Relaxed structures: CePd2Al2

In CePd2Al2, one Pd atom in 12 (4-fold site) was replaced by Li or Ag. All runs used one cell of 30 atoms, in which the atoms and the lattice relaxed.

CePd2Al2 (Cmme), spin-polarized, relaxed in PBEsol (GPAW):
{"group": "Cmme", "cell": {"a": 5.994, "b": 6.012, "c": 10.296}, "sites": [["Al", "4b", 0.25, 0, 0.5], ["Al", "4g", 0, 0.25, 0.8734], ["Ce", "4g", 0, 0.25, 0.2513], ["Pd", "4a", 0.25, 0, 0], ["Pd", "4g", 0, 0.25, 0.6336]]}

Li substituting for Pd (4-fold site) in CePd2Al2 (Cmme), 1 in 12, spin-polarized, relaxed in PBEsol (GPAW):
{"group": "C222", "cell": {"a": 6.006, "b": 17.981, "c": 10.341}, "sites": [["Al", "2c", 0, 0.5, 0.5], ["Al", "2d", 0, 0, 0.5], ["Al", "4h", 0, 0.1683, 0.5], ["Al", "4h", 0, 0.332, 0.5], ["Al", "4k", 0.25, 0.25, 0.877], ["Al", "8l", 0.2448, 0.4162, 0.1306], ["Ce", "4k", 0.25, 0.25, 0.2492], ["Ce", "8l", 0.2496, 0.415, 0.7463], ["Li", "2a", 0, 0, 0], ["Pd", "2b", 0, 0.5, 0], ["Pd", "4g", 0, 0.1646, 0], ["Pd", "4g", 0, 0.3349, 0], ["Pd", "4k", 0.25, 0.25, 0.6367], ["Pd", "8l", 0.2494, 0.0841, 0.3687]]}

Ag substituting for Pd (4-fold site) in CePd2Al2 (Cmme), 1 in 12, spin-polarized, relaxed in PBEsol (GPAW):
{"group": "C222", "cell": {"a": 5.988, "b": 18.072, "c": 10.348}, "sites": [["Ag", "2a", 0, 0, 0], ["Al", "2c", 0, 0.5, 0.5], ["Al", "2d", 0, 0, 0.5], ["Al", "4h", 0, 0.1683, 0.5], ["Al", "4h", 0, 0.3318, 0.5], ["Al", "4k", 0.25, 0.25, 0.8763], ["Al", "8l", 0.2431, 0.4156, 0.1315], ["Ce", "4k", 0.25, 0.25, 0.25], ["Ce", "8l", 0.2483, 0.0845, 0.7459], ["Pd", "2b", 0, 0.5, 0], ["Pd", "4g", 0, 0.1652, 0], ["Pd", "4g", 0, 0.3342, 0], ["Pd", "4k", 0.25, 0.25, 0.6364], ["Pd", "8l", 0.2498, 0.4159, 0.3692]]}
